Relaxed structures: TiTaC2

Films of TiTaC2 with (10-10) faces were cut to different thicknesses. Each has the bulk's composition, and bare surfaces. Indices refer to the conventional cell of the ordered crystal (P-3m1). On the cubic axes of the simpler crystal in which Ti and Ta aren't told apart, (10-10) is of the type {211}. The in-plane lattice was held at the bulk's, and all atoms relaxed.

TiTaC2 (P-3m1), relaxed in r2SCAN (VASP):
{"group": "P-3m1", "cell": {"a": 3.12, "c": 15.227}, "sites": [["C", "2c", 0, 0, 0.2546], ["C", "2d", "1/3", "2/3", 0.4183], ["C", "2d", "1/3", "2/3", 0.9144], ["Ta", "1a", 0, 0, 0], ["Ta", "2d", "1/3", "2/3", 0.1711], ["Ti", "1b", 0, 0, 0.5], ["Ti", "2d", "1/3", "2/3", 0.6613]]}

TiTaC2 (P-3m1), relaxed in PBEsol (GPAW):
{"group": "P-3m1", "cell": {"a": 3.1, "c": 15.118}, "sites": [["C", "2c", 0, 0, 0.2557], ["C", "2d", "1/3", "2/3", 0.4187], ["C", "2d", "1/3", "2/3", 0.9141], ["Ta", "1a", 0, 0, 0], ["Ta", "2d", "1/3", "2/3", 0.1715], ["Ti", "1b", 0, 0, 0.5], ["Ti", "2d", "1/3", "2/3", 0.661]]}

The (10-10) surface of TiTaC2 (P-3m1), 3.6 Å film, relaxed in r2SCAN (VASP):
16
Lattice="3.1199 0 0 0 15.2277 0 0 0 15.6839" pbc="T T F"
C 0 0.889 6.669
Ti 1.56 7.032 6.814
C 0 8.337 6.832
Ta 1.56 14.724 6.788
C 1.56 12.419 6.964
C 1.56 4.711 7.1
Ti 1.56 10.225 7.327
Ta 1.56 2.611 7.388
Ta 0 12.617 8.296
Ti 0 5.003 8.357
C 0 10.517 8.584
C 0 2.808 8.72
Ta 0 0.504 8.896
C 1.56 6.891 8.852
Ti 0 8.195 8.87
C 1.56 14.338 9.015

The (10-10) surface of TiTaC2 (P-3m1), 3.6 Å film, relaxed in PBEsol (GPAW):
16
Lattice="3.1004 0 0 0 15.1182 0 0 0 15.6839" pbc="T T F"
C 0 0.904 6.685
Ti 1.55 6.986 6.813
C 0 8.313 6.84
Ta 1.55 14.608 6.791
C 1.55 12.326 6.955
C 1.55 4.701 7.097
Ti 1.55 10.129 7.323
Ta 1.55 2.593 7.38
Ta 0 12.525 8.304
Ti 0 4.989 8.361
C 0 10.418 8.587
C 0 2.792 8.729
C 1.55 6.805 8.844
Ta 0 0.51 8.893
Ti 0 8.132 8.871
C 1.55 14.214 8.999

The (10-10) surface of TiTaC2 (P-3m1), 6.3 Å film, relaxed in r2SCAN (VASP):
28
Lattice="3.1199 0 0 0 15.2277 0 0 0 18.3678" pbc="T T F"
Ta 1.56 0.029 6.612
C 1.56 11.448 6.627
Ti 1.56 7.661 6.733
C 1.56 3.982 6.761
C 0 1.233 7.31
C 0 8.755 7.338
Ta 0 12.544 7.322
Ti 0 5.01 7.53
Ta 1.56 2.581 8.206
Ti 1.56 10.163 8.164
C 1.56 14.012 8.219
C 1.56 6.402 8.265
C 0 11.387 9.114
Ta 0 0 9.184
Ti 0 7.614 9.184
C 0 3.841 9.254
C 1.56 1.216 10.149
C 1.56 8.826 10.103
Ti 1.56 5.065 10.204
Ta 1.56 12.647 10.162
Ti 0 10.218 10.838
Ta 0 2.684 11.046
C 0 6.473 11.03
C 0 13.994 11.057
Ti 1.56 7.566 11.635
C 1.56 11.245 11.607
C 1.56 3.78 11.741
Ta 1.56 15.199 11.756

The (10-10) surface of TiTaC2 (P-3m1), 6.3 Å film, relaxed in PBEsol (GPAW):
28
Lattice="3.1004 0 0 0 15.1182 0 0 0 18.3678" pbc="T T F"
Ta 1.55 0.021 6.627
C 1.55 11.34 6.636
C 1.55 3.961 6.749
Ti 1.55 7.611 6.738
C 0 1.235 7.306
C 0 8.704 7.355
Ta 0 12.451 7.354
Ti 0 4.99 7.532
Ta 1.55 2.557 8.221
Ti 1.55 10.073 8.198
C 1.55 13.887 8.235
C 1.55 6.347 8.277
C 0 11.296 9.129
Ta 0 0 9.184
C 0 3.822 9.239
Ti 0 7.559 9.184
C 1.55 1.231 10.133
C 1.55 8.771 10.091
Ta 1.55 12.561 10.147
Ti 1.55 5.045 10.17
Ti 0 10.128 10.835
Ta 0 2.667 11.013
C 0 6.414 11.013
C 0 13.884 11.061
Ti 1.55 7.507 11.63
C 1.55 11.157 11.619
C 1.55 3.778 11.732
Ta 1.55 15.097 11.741

The (10-10) surface of TiTaC2 (P-3m1), 8.9 Å film, relaxed in r2SCAN (VASP):
40
Lattice="3.1199 0 0 0 15.2277 0 0 0 21.0517" pbc="T T F"
C 1.56 11.394 6.631
Ta 1.56 15.197 6.644
C 1.56 4.012 6.687
Ti 1.56 7.658 6.761
C 0 1.214 7.27
Ta 0 12.484 7.31
C 0 8.745 7.381
Ti 0 5.031 7.487
Ta 1.56 2.619 8.112
Ti 1.56 10.132 8.24
C 1.56 13.958 8.239
C 1.56 6.399 8.303
C 0 11.375 9.145
Ta 0 0.004 9.218
C 0 3.859 9.177
Ti 0 7.601 9.239
C 1.56 1.3 10.066
Ti 1.56 5.115 10.126
C 1.56 8.88 10.095
Ta 1.56 12.655 10.098
Ti 0 10.112 10.926
Ta 0 2.572 10.954
C 0 6.348 10.957
C 0 13.928 10.986
Ti 1.56 7.627 11.813
Ta 1.56 15.223 11.833
C 1.56 3.853 11.906
C 1.56 11.369 11.875
C 0 8.828 12.748
C 0 1.27 12.813
Ti 0 5.095 12.811
Ta 0 12.608 12.939
Ti 1.56 10.196 13.565
Ta 1.56 2.744 13.742
C 1.56 6.482 13.671
C 1.56 14.014 13.781
Ti 0 7.569 14.291
Ta 0 0.031 14.408
C 0 3.834 14.421
C 0 11.215 14.364

The (10-10) surface of TiTaC2 (P-3m1), 8.9 Å film, relaxed in PBEsol (GPAW):
40
Lattice="3.1004 0 0 0 15.1182 0 0 0 21.0517" pbc="T T F"
C 1.55 11.29 6.637
C 1.55 3.98 6.702
Ta 1.55 15.097 6.653
Ti 1.55 7.605 6.772
C 0 1.219 7.282
Ta 0 12.396 7.339
C 0 8.693 7.395
Ti 0 5.002 7.512
Ta 1.55 2.588 8.159
C 1.55 13.846 8.24
C 1.55 6.345 8.316
Ti 1.55 10.046 8.264
C 0 3.84 9.189
Ti 0 7.546 9.245
C 0 11.281 9.151
Ta 0 15.115 9.219
C 1.55 1.291 10.065
Ti 1.55 5.08 10.133
C 1.55 8.811 10.092
Ta 1.55 12.555 10.093
Ti 0 10.038 10.919
Ta 0 2.564 10.958
C 0 6.307 10.96
C 0 13.827 10.987
Ta 1.55 0.003 11.833
Ti 1.55 7.572 11.807
C 1.55 3.837 11.901
C 1.55 11.278 11.862
C 0 8.773 12.736
C 0 1.272 12.812
Ti 0 5.072 12.788
Ta 0 12.53 12.893
Ti 1.55 10.116 13.54
Ta 1.55 2.722 13.712
C 1.55 6.425 13.657
C 1.55 13.899 13.769
Ti 0 7.513 14.279
C 0 11.138 14.35
Ta 0 0.021 14.399
C 0 3.828 14.414
